Relaxed structures: In4As3P

One point defect at a time was put into In4As3P: P vacancy; As-on-In antisite; O interstitial. The perfect cell has 32 atoms. Its lattice was held, and the atoms relaxed.

A neutral P vacancy in In4As3P (P-43m), 32-atom cell, spin-polarized, relaxed in PBE (Quantum ESPRESSO):
{"group": "I-43m", "cell": {"a": 12.258}, "sites": [["As", "24g", 0.0003, 0.2476, 0.7524], ["In", "8c", 0.1137, 0.1137, 0.8863], ["In", "24g", 0.1234, 0.3762, 0.6238], ["P", "6b", 0, 0, 0.5]]}

A neutral As-on-In antisite in In4As3P (P-43m), 32-atom cell, relaxed in PBE (Quantum ESPRESSO):
{"group": "R3m", "cell": {"a": 17.336, "c": 10.616}, "sites": [["As", "3a", 0, 0, 0.4942], ["As", "9b", 0.0836, 0.1672, 0.9166], ["As", "9b", 0.1636, 0.0818, 0.5836], ["As", "18c", 0.0007, 0.2506, 0.2499], ["In", "9b", 0.0819, 0.1638, 0.1679], ["In", "9b", 0.1669, 0.3338, 0.8292], ["In", "9b", 0.169, 0.0845, 0.836], ["In", "18c", 0.0036, 0.2511, 0.5012], ["P", "3a", 0, 0, 0.2484], ["P", "9b", 0.1668, 0.3336, 0.5836]]}

A neutral O interstitial in In4As3P (P-43m), 32-atom cell, relaxed in PBE (Quantum ESPRESSO):
33
Lattice="-6.1291 6.1291 -6.1291 -6.1291 6.1291 6.1291 6.1291 6.1291 6.1291" pbc="T T T"
O -4.125 5.05 -3.446
As -4.605 7.774 -1.46
As -7.65 10.713 -1.532
In -3.099 3.113 -0.002
In -6.07 6.083 -0.002
In -6.061 12.211 0.002
In -3.103 9.295 0.07
P 1.306 10.487 1.44
As -1.527 1.546 1.5
As -1.645 7.537 1.46
As -7.636 7.656 1.5
P -4.582 10.769 1.568
In 0.029 3.101 3.008
In -0.153 9.029 2.997
In -6.081 9.211 3.008
In -3.056 12.255 3.039
In -3.131 6.051 3.064
In -8.866 12.575 3.381
As -4.598 7.661 4.597
As 1.531 7.671 4.568
As -1.512 10.713 4.569
As -4.601 13.779 4.57
As -7.536 10.706 4.67
In -3.1 9.25 6.131
In -3.097 15.311 6.117
In -6.128 18.344 6.118
In -6.015 12.208 6.2
As -1.477 7.705 7.588
P 1.533 10.716 7.65
P -4.542 10.729 7.698
In 0.043 9.225 9.134
In -3.056 12.255 9.169
As -1.532 10.71 10.7
